Relaxed structures: ZrSn3S8

Biaxial strain was applied to ZrSn3S8 in the (0001) plane. Positive strain is tensile. Indices refer to the conventional cell of the ordered crystal (R-3m). On the cubic axes of the simpler crystal in which Zr and Sn aren't told apart, (0001) is of the type {111}. The atoms and the rest of the lattice relaxed, so that the only stress is the imposed one.

ZrSn3S8 (R-3m), -0.75% biaxial strain in the (0001) plane, relaxed in PBE:
{"group": "R-3m", "cell": {"a": 7.414, "c": 18.31}, "sites": [["S", "6c", 0, 0, 0.2539], ["S", "18h", 0.007, 0.5035, 0.2508], ["Sn", "9e", 0, 0.5, 0], ["Zr", "3b", 0, 0, 0.5]]}

ZrSn3S8 (R-3m), +0.75% biaxial strain in the (0001) plane, relaxed in PBE:
{"group": "R-3m", "cell": {"a": 7.526, "c": 18.185}, "sites": [["S", "6c", 0, 0, 0.254], ["S", "18h", 0.0108, 0.5054, 0.2509], ["Sn", "9e", 0, 0.5, 0], ["Zr", "3b", 0, 0, 0.5]]}

ZrSn3S8 (R-3m), +1.5% biaxial strain in the (0001) plane, relaxed in PBE:
{"group": "R-3m", "cell": {"a": 7.582, "c": 18.123}, "sites": [["S", "6c", 0, 0, 0.2541], ["S", "18h", 0.0127, 0.5064, 0.251], ["Sn", "9e", 0, 0.5, 0], ["Zr", "3b", 0, 0, 0.5]]}

ZrSn3S8 (R-3m), +1.5% biaxial strain in the (0001) plane, other dimensions held, relaxed in PBE:
{"group": "R-3m", "cell": {"a": 7.582, "c": 18.248}, "sites": [["S", "6c", 0, 0, 0.2547], ["S", "18h", 0.0134, 0.5067, 0.2512], ["Sn", "9e", 0, 0.5, 0], ["Zr", "3b", 0, 0, 0.5]]}
